Relaxed structures: Li3PO4

In Li3PO4, one Li atom in 12 (site 1 of 2) was replaced by Na or Mg. All runs used one cell of 32 atoms, in which the atoms and the lattice relaxed.

Na substituting for Li (site 1 of 2) in Li3PO4 (Pmn21), 1 in 12, relaxed in PBE (VASP):
32
Lattice="5.2505 4.9238 0 -5.2675 4.9421 0 -0.0085 4.9329 6.301" pbc="T T T"
Li -0.763 2.497 0
O 1.074 3.335 0
P 0.933 4.89 0
P -4.291 4.959 0
O -0.578 5.259 0
O 4.717 5.356 0
Na -1.023 7.489 0
O 1.085 8.336 0
O -3.597 5.51 1.291
O 1.619 5.461 1.284
Li -1.716 4.913 1.559
Li 3.529 5.023 1.595
Li 1.717 7.429 1.568
Li -3.586 7.462 1.648
O -1.598 2.928 1.75
O -1.774 8.033 2.037
Li 0.81 4.99 3.144
O -0.972 5.865 3.114
P 4.306 7.414 3.097
O 0.525 7.923 3.131
O 0.534 2.99 3.17
P -0.953 7.423 3.204
Li 0.801 9.923 3.157
O -0.981 10.798 3.187
O 3.485 8.024 4.264
O -1.607 7.861 4.551
Li -3.542 7.439 4.733
Li 1.673 7.453 4.653
Li -1.724 9.846 4.742
Li 3.52 9.956 4.706
O 1.662 5.501 5.01
O 1.61 10.394 5.017

Mg substituting for Li (site 1 of 2) in Li3PO4 (Pmn21), 1 in 12, spin-polarized, relaxed in PBE (VASP):
32
Lattice="5.3225 4.8951 0 -5.3559 4.9317 0 -0.0167 4.9134 6.2885" pbc="T T T"
Li -0.859 2.471 0
O 0.802 3.402 0
P -4.418 4.908 0
P 0.903 4.945 0
O 4.786 5.383 0
O -0.572 5.519 0
Mg -1.068 7.506 0
O 0.865 8.223 0
O -3.684 5.366 1.297
O 1.63 5.452 1.29
Li -3.583 7.44 1.484
Li -1.753 4.952 1.565
Li 3.548 4.975 1.551
Li 1.728 7.417 1.62
O -1.645 2.95 1.765
O -1.628 7.959 1.984
P 4.431 7.353 3.044
O -4.756 7.855 3.049
Li 0.81 4.945 3.133
O -0.991 10.728 3.117
O -0.974 5.815 3.171
P -0.908 7.372 3.245
O 0.583 7.836 3.239
Li 0.794 9.859 3.155
O 3.711 7.941 4.304
O -1.662 7.863 4.523
Li -3.611 7.435 4.669
Li -1.77 9.866 4.723
Li 3.532 9.888 4.737
Li 1.756 7.422 4.804
O -3.701 10.28 4.992
O 1.613 10.365 4.999
